Relaxed structures: Y2CN3Br

The amount of O in Y2CN3Br was varied, by putting it in place of one N atom (next to 1 C) in cells of 28 and 14 atoms. In each cell the atoms and the lattice relaxed.

O substituting for N (next to 1 C) in Y2CN3Br (Cmmm), 8.33% O, spin-polarized, relaxed in PBE (Quantum ESPRESSO):
28
Lattice="0 0 7.5335 4.6914 -6.6848 0 4.6156 6.6309 0" pbc="T T T"
Br 4.71 -5.022 0.011
Br 4.601 4.914 0.002
N 6.116 -0.058 0.053
N 3.204 0.021 0.095
C 6.966 -3.299 1.883
N 3.08 -2.382 1.883
N 6.204 -2.377 1.883
Y 1.99 -0.192 1.883
Y 7.287 0.046 1.883
N 6.187 2.29 1.883
O 3.042 2.442 1.883
C 6.943 3.268 1.883
N 6.116 -0.058 3.714
N 3.204 0.021 3.672
Br 4.71 -5.022 3.756
Y 4.623 -1.706 3.811
Y 4.713 1.647 3.845
Br 4.601 4.914 3.765
C 6.994 -3.368 5.65
C 2.367 -3.331 5.65
N 6.248 -2.382 5.65
N 3.048 -2.301 5.65
Y 7.216 -0.081 5.65
Y 2.134 0.035 5.65
N 3.05 2.332 5.65
N 6.302 2.271 5.65
Y 4.623 -1.706 7.489
Y 4.713 1.647 7.455

O substituting for N (next to 1 C) in Y2CN3Br (Cmmm), 16.7% O, relaxed in PBE (Quantum ESPRESSO):
14
Lattice="0 0 3.7416 4.7969 -6.8827 0 4.5833 6.7301 0" pbc="T T T"
Br 4.831 -5.25 0
Y 4.622 -1.715 0
N 6.166 -0.141 0
N 3.231 0.022 0
Y 4.813 1.553 0
Br 4.583 4.932 0
C 6.984 -3.45 1.871
C 2.462 -3.44 1.871
N 6.282 -2.479 1.871
N 3.085 -2.367 1.871
Y 2.056 -0.158 1.871
Y 7.329 -0.064 1.871
N 6.418 2.231 1.871
O 2.906 2.451 1.871
